Cubic CsRbV2P4 from first principles

This crystal was modelled from RbVN2 (I-42d) by replacing 50% of the Rb by Cs in an ordered pattern, then replacing N by P.

The geometry is from r2SCAN (500 eV cutoff) under symmetry constraints. Values from the hybrid HSE06, PBEsol and the machine-learned potential PET-MAD-S 1.6 follow a separate relaxation.

Computing times, on virtual CPUs of a shared Intel Xeon server
Method | k-points | One run
r2SCAN | 9×9×9 | 2.2 min on 1 CPU
PBEsol | 9×9×9 | 91 s on 1 CPU
HSE06 | 9×9×9 | 96 s on 16 CPUs
PET-MAD-S 1.6 | n/a | under 1 s on 1 CPU
PBEsol+DMFT (w2dynamics) | 6×6×6 | not given
One run is the wall time to compute the 8-atom cell from scratch, at fixed geometry with those k-points, plus any analysis of its bands, orbitals and charges, which differs between methods. DMFT's k-points and times are for primitive cells, which can have fewer atoms, and one run covers its bands and all the iterations of its loop.

A machine-learned potential finds that this structure, once disturbed, distorts and gains at least 17 meV per atom. The formation energy's elemental references include orthorhombic P. HSE06 tends to make a metal's bands too wide and its moments too large, so a GGA is often nearer to measurement. The density of states is a broadened average over interpolated bands, and can be 20% or more from the value at the Fermi level itself.

Property | r2SCAN | HSE06 | PBEsol | PET-MAD-S 1.6
Formation energy (eV/atom) | −0.439 | −0.352 | −0.274 | −0.375
Volume per atom (Å³) | 32.27 | 31.82 | 31.80 | 32.22
Bulk modulus (GPa) | n/a | n/a | n/a | 48
Density of states at E_F (states/eV per atom) | 0.44 | 0.35 | 0.49 | n/a
Shear modulus (GPa) | n/a | n/a | n/a | 2
Debye temperature from elasticity (K) | n/a | n/a | n/a | 81
Highest phonon at Γ (cm⁻¹) | 524 | n/a | 522 | 475

It has no band gap in r2SCAN, and the states at the Fermi level are mainly V d. It has none in HSE06 either. Dynamical mean-field theory (PBEsol+DMFT in w2dynamics; U = 4.9 eV and J = 0.64 eV on V d; a static U of 2 eV on P p) describes the paramagnet at 600 K. Such results depend on U and J, and some true Mott insulators stay metals. The paramagnet is a Fermi liquid. It has a mass enhancement of 1.2 and no large unscreened d moment.

At 0 K, r2SCAN finds no imaginary vibration at the zone centre, though PBEsol finds a vibration that is very soft or unstable.

data_CsRbV2P4
_symmetry_space_group_name_H-M 'F-43m'
_symmetry_Int_Tables_number 216
_cell_length_a 10.107
_cell_length_b 10.107
_cell_length_c 10.107
_cell_angle_alpha 90
_cell_angle_beta 90
_cell_angle_gamma 90
loop_
_atom_site_label
_atom_site_fract_x
_atom_site_fract_y
_atom_site_fract_z
P1 0.125 0.125 0.625
V1 0.25 0.25 0.75
V2 0 0 0.5
Cs1 0.25 0.25 0.25
Rb1 0 0 0